Relaxed structures: CuZn2Al

The outermost plane of Al on both faces of a (100) film of CuZn2Al was replaced by Ga, In or Au. The film has 16 atoms in its cell. They relaxed, at the in-plane lattice that an earlier step gave it.

A (100) film of CuZn2Al, about 9 Å thick (on the ordered crystal's own axes), relaxed in PBEsol:
16
Lattice="5.2415 0 0 0 4.895 0 0 0 19.4265" pbc="T T F"
Al 0 0.727 6.403
Zn 1.333 3.229 6.359
Zn 3.908 3.229 6.359
Cu 2.621 0.846 6.542
Zn 1.296 1.679 8.622
Zn 3.945 1.679 8.622
Al 2.621 4.2 8.603
Cu 0 4.037 8.651
Al 0 0.695 10.824
Cu 2.621 0.858 10.775
Zn 1.324 3.216 10.805
Zn 3.917 3.216 10.805
Cu 0 4.049 12.885
Al 2.621 4.168 13.023
Zn 1.288 1.666 13.068
Zn 3.954 1.666 13.068

A (100) film of CuZn2Al, about 9 Å thick (on the ordered crystal's own axes), with Ga for the outermost Al, relaxed in PBEsol:
16
Lattice="5.2415 0 0 0 4.895 0 0 0 19.7091" pbc="T T F"
Ga 0 0.777 6.433
Zn 1.344 3.283 6.543
Zn 3.898 3.283 6.543
Cu 2.621 0.83 6.703
Zn 1.295 1.673 8.749
Zn 3.947 1.673 8.749
Cu 0 4.006 8.78
Al 2.621 4.211 8.799
Al 0 0.684 10.911
Cu 2.621 0.889 10.929
Zn 1.326 3.222 10.96
Zn 3.915 3.222 10.96
Cu 0 4.065 13.007
Zn 1.277 1.612 13.166
Zn 3.965 1.612 13.166
Ga 2.621 4.118 13.277

A (100) film of CuZn2Al, about 9 Å thick (on the ordered crystal's own axes), with In for the outermost Al, relaxed in PBEsol:
16
Lattice="5.2415 0 0 0 4.895 0 0 0 19.7091" pbc="T T F"
In 0 0.791 6.148
Zn 1.366 3.264 6.566
Zn 3.875 3.264 6.566
Cu 2.621 0.806 6.716
Zn 1.292 1.677 8.754
Zn 3.949 1.677 8.754
Cu 0 4.011 8.768
Al 2.621 4.217 8.817
Al 0 0.678 10.892
Cu 2.621 0.884 10.942
Zn 1.329 3.218 10.955
Zn 3.913 3.218 10.955
Cu 0 4.089 12.993
Zn 1.255 1.631 13.143
Zn 3.987 1.631 13.143
In 2.621 4.104 13.561

A (100) film of CuZn2Al, about 9 Å thick (on the ordered crystal's own axes), with Au for the outermost Al, relaxed in PBEsol:
16
Lattice="5.2415 0 0 0 4.895 0 0 0 19.7091" pbc="T T F"
Zn 1.323 3.258 6.51
Zn 3.919 3.258 6.51
Au 0 0.786 6.636
Cu 2.621 0.743 6.718
Zn 1.316 1.708 8.748
Zn 3.925 1.708 8.748
Cu 0 3.993 8.84
Al 2.621 4.198 8.802
Al 0 0.697 10.907
Cu 2.621 0.902 10.869
Zn 1.304 3.187 10.961
Zn 3.937 3.187 10.961
Cu 0 4.152 12.991
Au 2.621 4.11 13.073
Zn 1.298 1.637 13.199
Zn 3.943 1.637 13.199
